Crystal record: La2Ag3Cu (Cm)

La2Ag3Cu was built from La2Ag3Zn (Cm) by replacing Zn by Cu.

How was it computed?
The geometry is from r2SCAN (500 eV cutoff) under symmetry constraints. Values from the hybrid HSE06 follow a separate relaxation.

Computing times, on virtual CPUs of a shared AMD EPYC server
Method | k-points | One run
r2SCAN | 8×8×6 | 2.3 min on 1 CPU
r2SCAN+SOC | 8×8×6 | 2.8 min on 2 CPUs
HSE06 | 7×7×5 | 98 s on 6 CPUs
One run is the wall time to compute the 6-atom cell from scratch, at fixed geometry with those k-points, plus any analysis of its bands, orbitals and charges, which differs between methods.

The plasma energy is the unscreened one, from the bands' slopes on the Fermi surface, which was sampled on a fine grid of its own, and not on the k-mesh. It is not the plasmon's energy, which is shifted by transitions between bands. Among metals that have been measured, Drude fits to optical data mostly come within 10% of such values for simple and noble metals. They are up to about 40% lower for transition metals and their compounds, and lower still for strongly correlated ones. The mean over directions is a root mean square. The resistivity is only the part that phonons cause in a perfect, ordered crystal, by the Boltzmann equation with harmonic phonons and no thermal expansion. In tests, half of 74 compounds measured 1.1 to 2 times r2SCAN's value, or 1.2 to 2.1 times PBEsol's, in part from their defects. A quarter measured more, carbides often several times as much, and a few about a third less than was computed. The mean over directions is the inverse of the mean conductivity, and is near a polycrystal's value. HSE06 tends to make a metal's bands too wide and its moments too large, so a GGA is often nearer to measurement.

What does the calculation predict?
Method | Formation energy (eV/atom) | Volume per atom (Å³) | Resistivity from phonons at 300 K (mean over directions), in μΩ cm | Drude plasma energy (mean over directions), in eV
r2SCAN | −0.256 | 23.29 | 48.1 | 3.94
HSE06 | −0.264 | 23.79 | n/a | n/a

It has no band gap in r2SCAN. It has none in HSE06 either.

What is known of its stability?
At 0 K, r2SCAN finds no imaginary vibration in a supercell of 108 atoms.

Where are the atoms?
{"space_group": "Cm (No. 8)", "abc_angstrom": [10.791, 4.736, 7.363], "angles": [90, 132.04, 90], "sites": [["Cu", "2a", 0.7019, 0, 0.9951], ["Ag", "2a", 0.3553, 0, 0.1501], ["Ag", "2a", 0.3804, 0, 0.591], ["Ag", "2a", 0.6971, 0, 0.393], ["La", "2a", 0.9953, 0, 0.9955], ["La", "2a", 0.0682, 0, 0.5645]]}